Relaxed structures: Ru2PtCoAl4

In Ru2PtCoAl4, one Ru atom in 8 (site 1 of 2) was replaced by Mn or Fe. All runs used one cell of 32 atoms, in which the atoms and the lattice relaxed.

Ru2PtCoAl4 (P4/mmm), relaxed in r2SCAN (VASP):
{"group": "P4/mmm", "cell": {"a": 4.215, "c": 5.879}, "sites": [["Al", "4i", 0, 0.5, 0.2411], ["Co", "1d", 0.5, 0.5, 0.5], ["Pt", "1b", 0, 0, 0.5], ["Ru", "1a", 0, 0, 0], ["Ru", "1c", 0.5, 0.5, 0]]}

Fe substituting for Ru (site 1 of 2) in Ru2PtCoAl4 (P4/mmm), 1 in 8, spin-polarized, relaxed in r2SCAN (VASP):
{"group": "I4/mmm", "cell": {"a": 8.427, "c": 11.774}, "sites": [["Al", "16n", 0, 0.25, 0.1232], ["Al", "16n", 0, 0.2506, 0.3791], ["Co", "8f", 0.25, 0.25, 0.25], ["Fe", "2a", 0, 0, 0], ["Pt", "4d", 0, 0.5, 0.25], ["Pt", "4e", 0, 0, 0.2499], ["Ru", "2b", 0, 0, 0.5], ["Ru", "4c", 0, 0.5, 0], ["Ru", "8h", 0.2459, 0.2459, 0]]}

Fe substituting for Ru (site 1 of 2) in Ru2PtCoAl4 (P4/mmm), 1 in 8, spin-polarized, relaxed in PBEsol (VASP):
{"group": "I4/mmm", "cell": {"a": 8.384, "c": 11.73}, "sites": [["Al", "16n", 0, 0.2469, 0.1201], ["Al", "16n", 0, 0.2505, 0.3785], ["Co", "8f", 0.25, 0.25, 0.25], ["Fe", "2a", 0, 0, 0], ["Pt", "4d", 0, 0.5, 0.25], ["Pt", "4e", 0, 0, 0.2494], ["Ru", "2b", 0, 0, 0.5], ["Ru", "4c", 0, 0.5, 0], ["Ru", "8h", 0.2488, 0.2488, 0]]}
